Relaxed structures: SnPt2S3Se3

In SnPt2S3Se3, every Sn atom was replaced by Ti, V, Nb or W. Each began in the structure of SnPt2S3Se3, and the atoms and the lattice relaxed within its symmetry.

SnPt2S3Se3 (Cm), relaxed in rev-vdW-DF2 (VASP):
{"group": "Cm", "cell": {"a": 12.031, "b": 3.721, "c": 9.193, "beta": 105.68}, "sites": [["Pt", "2a", 0.1615, 0.5, 0.339], ["Pt", "2a", 0.3362, 0, 0.6607], ["S", "2a", 0.1627, 0.5, 0.0793], ["S", "2a", 0.2979, 0, 0.391], ["S", "2a", 0.3489, 0, 0.9232], ["Se", "2a", 0.0143, 0, 0.2952], ["Se", "2a", 0.1888, 0.5, 0.6199], ["Se", "2a", 0.4839, 0.5, 0.6942], ["Sn", "2a", 0.0059, 0, 0.9976]]}

WPt2S3Se3 (Cm), unstable to distortion according to a learned potential, relaxed in r2SCAN+rVV10 (VASP):
{"group": "Cm", "cell": {"a": 12.787, "b": 3.491, "c": 8.388, "beta": 105.74}, "sites": [["Pt", "2a", 0.1626, 0.5, 0.3385], ["Pt", "2a", 0.3487, 0, 0.6905], ["S", "2a", 0.126, 0.5, 0.0433], ["S", "2a", 0.2972, 0, 0.3895], ["S", "2a", 0.3586, 0, 0.9763], ["Se", "2a", 0.0025, 0, 0.6735], ["Se", "2a", 0.0201, 0, 0.2838], ["Se", "2a", 0.1981, 0.5, 0.6485], ["W", "2a", 0.4864, 0.5, 0.9561]]}

VPt2S3Se3 (Cm), held on the lattice of SnPt2S3Se3, spin-polarized, relaxed in rev-vdW-DF2 (VASP):
{"group": "Cm", "cell": {"a": 12.031, "b": 3.722, "c": 9.189, "beta": 105.63}, "sites": [["Pt", "2a", 0.157, 0.5, 0.3314], ["Pt", "2a", 0.3345, 0, 0.6629], ["S", "2a", 0.1496, 0.5, 0.0606], ["S", "2a", 0.2933, 0, 0.3892], ["S", "2a", 0.375, 0, 0.9343], ["Se", "2a", 0.0069, 0, 0.2811], ["Se", "2a", 0.1859, 0.5, 0.6143], ["Se", "2a", 0.4838, 0.5, 0.7148], ["V", "2a", 0.014, 0, 0.0115]]}
